Crystal record: Ti2CoP2 (P63/mmc)

The starting structure is that of Zr2NiAs2 (P63/mmc), with Ni replaced by Co, Zr replaced by Ti, and As replaced by P.

Method
VASP relaxed the atoms and the lattice in PBE, with PBE PAW potentials (P, Ti_pv, Co), a 520 eV cutoff, Gaussian smearing of 0.1 eV and 8×8×3 k-points along the computed cell's own vectors. The spins are collinear and spin–orbit coupling is left out, so no moment has an orbital part. An atom's moment is the part within a sphere round it, so the atoms' moments needn't add up to the cell's. In a test, a search of spin orders like the one below ended with antiparallel spins for three in four known antiferromagnets, and with parallel ones for seven in eight ferromagnets.

Computing times, on virtual CPUs of a shared Intel Xeon server
Method | k-points | Work | Runs | Total CPU time
PBE (VASP) | 8×8×3 | 1 cell of 10 atoms, relaxed | 6 | 1.7 h
A total includes any relaxation, mostly from another method's geometry, and further runs for band edges, spin states, other properties or references, whose cells and meshes can differ.

A machine-learned potential finds that the relaxed structure, once disturbed, distorts and gains about 84 meV per atom or more. The PBE formation energy is against the pure elements, each relaxed by the same method, and has no fitted corrections. In a test on known compounds, such values lay typically 0.05 eV per atom from measured enthalpies, and over 0.18 in one case of ten. It doesn't show whether the crystal is stable against other compounds.

Structure
The crystal is hexagonal (P63/mmc). Its 10-atom cell in fractional coordinates:
a, b, c = 3.764, 3.764, 11.17 Å; α, β, γ = 90°, 90°, 120°
P 0.3333 0.6667 0.25
P 0 0 0
P 0 0 0.5
P 0.6667 0.3333 0.75
Ti 0.6667 0.3333 0.3906
Ti 0.3333 0.6667 0.8906
Ti 0.3333 0.6667 0.6094
Ti 0.6667 0.3333 0.1094
Co 0 0 0.75
Co 0 0 0.25

Spin moments in μB, in the same order of atoms:
PBE: 0.00 0.01 0.01 0.00 0.04 0.04 0.04 0.04 0.28 0.28

Results
Property | Method and value
Net spin moment of the 10-atom cell | PBE gives 0.76 μB
Formation energy | PBE gives −1.036 eV/atom
Volume | PBE gives 13.71 Å³ per atom

In PBE the state given has parallel spins, and no gap or one of under 0.1 eV. Its spins started with sizes of 2.5 μB on Co. The crystal was first relaxed from a start with parallel spins, and two other patterns of signs were then tried at that geometry. The first state is the one given. The nearest other had antiparallel spins that cancel, and lay within 1 meV per atom of Co of it, above or below. So small a difference leaves the true order open. The relaxation kept the symmetry of the atoms and their starting spins. Any distortions of under 0.02 Å were then averaged out.